Relaxed structures: SrMg3La2

Films of SrMg3La2 with (110) faces were cut to different thicknesses. Each has the bulk's composition, and bare surfaces. Indices refer to the conventional cell of the ordered crystal (P4/mmm). The in-plane lattice was held at the bulk's, and all atoms relaxed.

SrMg3La2 (P4/mmm), relaxed in PBEsol (VASP):
{"group": "P4/mmm", "cell": {"a": 3.978, "c": 11.964}, "sites": [["La", "2g", 0, 0, 0.3433], ["Mg", "1d", 0.5, 0.5, 0.5], ["Mg", "2h", 0.5, 0.5, 0.1826], ["Sr", "1a", 0, 0, 0]]}

The (110) surface of SrMg3La2 (P4/mmm), 5.6 Å film, relaxed in r2SCAN (VASP):
12
Lattice="12.1948 0 0 0 5.7179 0 0 0 15.8128" pbc="T T F"
Mg 6.097 0 5.888
Sr 0 2.859 6.432
Mg 2.184 0 6.606
Mg 10.011 0 6.606
La 4.453 2.859 6.987
La 7.742 2.859 6.987
La 4.453 0 8.825
La 7.742 0 8.825
Mg 2.184 2.859 9.207
Mg 10.011 2.859 9.207
Sr 0 0 9.381
Mg 6.097 2.859 9.925

The (110) surface of SrMg3La2 (P4/mmm), 5.6 Å film, relaxed in PBEsol (VASP):
12
Lattice="11.9655 0 0 0 5.6248 0 0 0 15.8128" pbc="T T F"
Mg 5.983 0 5.89
Sr 0 2.812 6.476
Mg 2.143 0 6.569
Mg 9.823 0 6.569
La 4.359 2.812 7.027
La 7.606 2.812 7.027
La 4.359 0 8.786
La 7.606 0 8.786
Mg 2.143 2.812 9.244
Mg 9.823 2.812 9.244
Sr 0 0 9.337
Mg 5.983 2.812 9.923

The (110) surface of SrMg3La2 (P4/mmm), 8.4 Å film, relaxed in r2SCAN (VASP):
18
Lattice="12.1948 0 0 0 5.7179 0 0 0 18.6256" pbc="T T F"
Sr 0 2.859 6.242
Mg 2.281 0 6.516
Mg 6.097 0 6.547
Mg 9.913 0 6.516
La 4.169 2.859 6.629
La 8.026 2.859 6.629
Sr 0 0 9.313
La 4.127 0 9.313
La 8.068 0 9.313
Mg 2.118 2.859 9.313
Mg 6.097 2.859 9.313
Mg 10.077 2.859 9.313
La 4.169 2.859 11.996
La 8.026 2.859 11.996
Mg 2.281 0 12.109
Mg 6.097 0 12.079
Mg 9.913 0 12.109
Sr 0 2.859 12.383

The (110) surface of SrMg3La2 (P4/mmm), 8.4 Å film, relaxed in PBEsol (VASP):
18
Lattice="11.9655 0 0 0 5.6248 0 0 0 18.6256" pbc="T T F"
Sr 0 2.812 6.284
Mg 2.232 0 6.558
Mg 5.983 0 6.568
Mg 9.733 0 6.558
La 4.1 2.812 6.673
La 7.866 2.812 6.673
Sr 0 0 9.313
La 4.057 0 9.313
La 7.908 0 9.313
Mg 2.071 2.812 9.313
Mg 5.983 2.812 9.313
Mg 9.894 2.812 9.313
La 4.1 2.812 11.952
La 7.866 2.812 11.952
Mg 2.232 0 12.068
Mg 5.983 0 12.058
Mg 9.733 0 12.068
Sr 0 2.812 12.342

The (110) surface of SrMg3La2 (P4/mmm), 11.3 Å film, relaxed in r2SCAN (VASP):
24
Lattice="12.1948 0 0 0 5.7179 0 0 0 21.4384" pbc="T T F"
Sr 0 2.859 6.123
La 4.254 2.859 6.426
La 7.941 2.859 6.426
Mg 2.352 0 6.665
Mg 6.097 0 6.656
Mg 9.843 0 6.665
Mg 2.201 2.859 9.019
Mg 9.994 2.859 9.019
Mg 6.097 2.859 9.166
Sr 0 0 9.331
La 4.136 0 9.506
La 8.058 0 9.506
La 4.136 2.859 11.932
La 8.058 2.859 11.932
Sr 0 2.859 12.108
Mg 6.097 0 12.272
Mg 2.201 0 12.419
Mg 9.994 0 12.419
Mg 2.352 2.859 14.774
Mg 6.097 2.859 14.782
Mg 9.843 2.859 14.774
La 4.254 0 15.012
La 7.941 0 15.012
Sr 0 0 15.316

The (110) surface of SrMg3La2 (P4/mmm), 11.3 Å film, relaxed in PBEsol (VASP):
24
Lattice="11.9655 0 0 0 5.6248 0 0 0 21.4384" pbc="T T F"
Sr 0 2.812 6.221
La 4.171 2.812 6.546
La 7.795 2.812 6.546
Mg 2.284 0 6.693
Mg 5.983 0 6.673
Mg 9.681 0 6.693
Mg 2.135 2.812 9.111
Mg 9.83 2.812 9.111
Sr 0 0 9.334
Mg 5.983 2.812 9.258
La 4.06 0 9.479
La 7.905 0 9.479
La 4.06 2.812 11.959
La 7.905 2.812 11.959
Sr 0 2.812 12.104
Mg 5.983 0 12.18
Mg 2.135 0 12.327
Mg 9.83 0 12.327
Mg 2.284 2.812 14.745
Mg 9.681 2.812 14.745
Mg 5.983 2.812 14.766
La 4.171 0 14.892
La 7.795 0 14.892
Sr 0 0 15.217
